Relaxed structures: WS2

In WS2, one W atom in 8 was replaced by Co or Zn. All runs used one cell of 24 atoms, in which the atoms and the lattice relaxed.

Co substituting for W in WS2 (P63/mmc), 1 in 8, spin-polarized, relaxed in r2SCAN+D3(BJ) (VASP):
{"group": "P-6m2", "cell": {"a": 6.356, "c": 12.309}, "sites": [["Co", "1a", 0, 0, 0], ["S", "2g", 0, 0, 0.3735], ["S", "2i", "2/3", "1/3", 0.126], ["S", "6n", 0.0001, 0.5, 0.3734], ["S", "6n", 0.165, 0.3301, 0.1236], ["W", "1f", "2/3", "1/3", 0.5], ["W", "3j", 0.0013, 0.5006, 0], ["W", "3k", 0.1667, 0.3333, 0.5]]}

Co substituting for W in WS2 (P63/mmc), 1 in 8, spin-polarized, relaxed in rev-vdW-DF2 (VASP) (doubtful):
{"group": "P-6m2", "cell": {"a": 6.355, "c": 12.3}, "sites": [["Co", "1a", 0, 0, 0], ["S", "2g", 0, 0, 0.372], ["S", "2i", "2/3", "1/3", 0.1285], ["S", "6n", 0.0002, 0.5001, 0.3719], ["S", "6n", 0.1629, 0.3259, 0.1233], ["W", "1f", "2/3", "1/3", 0.5], ["W", "3j", 0.5016, 0.0032, 0], ["W", "3k", 0.1666, 0.3333, 0.5]]}

Zn substituting for W in WS2 (P63/mmc), 1 in 8, spin-polarized, relaxed in rev-vdW-DF2 (VASP):
{"group": "P-6m2", "cell": {"a": 6.413, "c": 12.263}, "sites": [["S", "2g", 0, 0, 0.3725], ["S", "2i", "2/3", "1/3", 0.1261], ["S", "6n", 0, 0.5, 0.3725], ["S", "6n", 0.1707, 0.3414, 0.1281], ["W", "1f", "2/3", "1/3", 0.5], ["W", "3j", 0.0032, 0.5016, 0], ["W", "3k", 0.1667, 0.3333, 0.5], ["Zn", "1a", 0, 0, 0]]}
